Crystal record: Co2Ir3NiAl6 (Pm)

Co2Ir3NiAl6 was built from Co5NiAl6 (P2/m; itself made from CoAl by substitution) by replacing 60% of the Co by Cu in an ordered pattern, then replacing Cu by Ir.

Method
Structure relaxed by r2SCAN in the program VASP. Also run on that structure: OFR2 (VASP). Relaxed separately: PBEsol (VASP) and the machine-learned potential PET-OMat-S.

Computing times, on virtual CPUs of a shared Intel Xeon server
Method | k-points | One run
r2SCAN (VASP) | 5×10×4 | not given
r2SCAN (GPAW) | 5×10×4 | 20 min on 8 CPUs
PBEsol (VASP) | 5×10×4 | not given
OFR2 (VASP) | 5×10×4 | not given
PET-OMat-S | n/a | under 1 s on 1 CPU
PBEsol+DMFT (w2dynamics) | 12×6×4 | not given
One run is the wall time to compute the 12-atom cell from scratch, at fixed geometry with those k-points, plus any analysis of its bands, orbitals and charges, which differs between methods. DMFT's k-points and times are for primitive cells, which can have fewer atoms, and one run covers its bands and all the iterations of its loop.

r2SCAN tends to overstate a metal's moments. OFR2 is an orbital-free form of r2SCAN, made for metals, which takes the density's Laplacian in place of the kinetic energy density. The density of states is a broadened average over interpolated bands, and can be 20% or more from the value at the Fermi level itself. The spins were started parallel, and another order may lie lower.

Structure
The crystal is monoclinic (Pm). Its primitive cell in fractional coordinates:
a, b, c = 6.562, 2.931, 8.303 Å; α, β, γ = 90°, 108.82°, 90°
Al 0.6759 0 0.9104
Al 0.342 0 0.5858
Al 0.9863 0 0.7514
Al 0.0005 0 0.2444
Al 0.6778 0 0.4286
Al 0.3188 0 0.0797
Ir 0.3266 0.5 0.8297
Ir 0.669 0.5 0.1688
Ir 0.3341 0.5 0.3359
Co 0.6677 0.5 0.666
Co 0.9965 0.5 0.999
Ni 0.0048 0.5 0.5004

Properties
Formation energy (eV/atom): r2SCAN gives −0.840, PBEsol gives −0.781, PET-OMat-S gives −0.772
Spin moment per atom (μB): r2SCAN gives 0.14, PBEsol gives 0.02, OFR2 gives 0.11
Volume per atom (Å³): r2SCAN gives 12.60, PBEsol gives 12.50, PET-OMat-S gives 12.83
Bulk modulus (GPa): PET-OMat-S gives 194
Density of states within 0.4 eV of E_F (states/eV per atom): r2SCAN gives 0.26, PBEsol gives 0.39, OFR2 gives 0.32

It has no band gap in r2SCAN. Dynamical mean-field theory (PBEsol+DMFT in w2dynamics; U = 7.3 eV and J = 0.88 eV on Co d; U = 8.5 eV and J = 0.93 eV on Ni d) describes the paramagnet at 600 K. Such results depend on U and J. The paramagnet is a Fermi liquid. It has a mass enhancement of 1.4 and no large unscreened d moment.

Stability
At 0 K, PET-OMat-S finds no imaginary vibration in a supercell of 24 atoms.